GdSnAl3 (I4mm)

This crystal was modelled from LaGaAl3 (I4mm) by replacing La by Gd, then replacing Ga by Sn.

Our DFT code relaxed the cell in PBEsol, with our DFT code's soft PAW datasets, plane waves to 420 eV, Gaussian smearing of 0.1 eV. A copy was also relaxed with the hybrid HSE06 (our DFT code) and LDA+U (VASP; U = 6 eV on Gd f).

Computing times, on virtual CPUs of a shared AMD EPYC server
Method | k-points | One run
PBEsol (our DFT code) | 9×9×9 | 2.2 min on 1 CPU
LDA+U (VASP) | 9×9×9 | not given
r2SCAN (our DFT code) | 9×9×9 | 2.1 min on 1 CPU
HSE03 (our DFT code) | 7×7×7 | 3.2 min on 8 CPUs
HSE06 (our DFT code) | 7×7×7 | 3.1 min on 8 CPUs
One run is the wall time to compute the 5-atom cell from scratch, at fixed geometry with those k-points, plus any analysis of its bands, orbitals and charges, which differs between methods.

A machine-learned potential finds that this structure, once disturbed, distorts and gains at least 6 meV per atom. PBEsol: Without U the 4f levels lie too near the Fermi level. HSE06: An open 4f shell can settle in one of several states, which need not be the lowest. LDA+U: An open 4f shell can settle in one of several states. HSE06 tends to make a metal's bands too wide and its moments too large, so a GGA is often nearer to measurement. The density of states is a broadened average over interpolated bands, and can be 20% or more from the value at the Fermi level itself. Bulk GdSnAl3 was computed with parallel spins. At its relaxed geometry under PBEsol, the lower of two antiparallel starts ends within 15 meV per magnetic atom, so the true order is left open.

data_GdSnAl3
_symmetry_space_group_name_H-M 'I4mm'
_symmetry_Int_Tables_number 107
_cell_length_a 4.201
_cell_length_b 4.201
_cell_length_c 12.167
_cell_angle_alpha 90
_cell_angle_beta 90
_cell_angle_gamma 90
loop_
_atom_site_label
_atom_site_fract_x
_atom_site_fract_y
_atom_site_fract_z
Al1 0 0 0.6133
Al2 0 0.5 0.2403
Sn1 0 0 0.3956
Gd1 0 0 0.0173

Formation energy (eV/atom): PBEsol gives −0.219, HSE06 gives −0.194
Spin moment per atom (μB): PBEsol gives 1.39, HSE06 gives 1.46, LDA+U gives 1.46
Volume per atom (Å³): PBEsol gives 21.48, HSE06 gives 21.89, LDA+U gives 21.10
Density of states at E_F (states/eV per atom): PBEsol gives 0.71, HSE06 gives 0.47, LDA+U gives 0.60

It has no band gap in PBEsol. It has none in HSE03 or HSE06 either.

At 0 K, PBEsol finds it unstable against strain.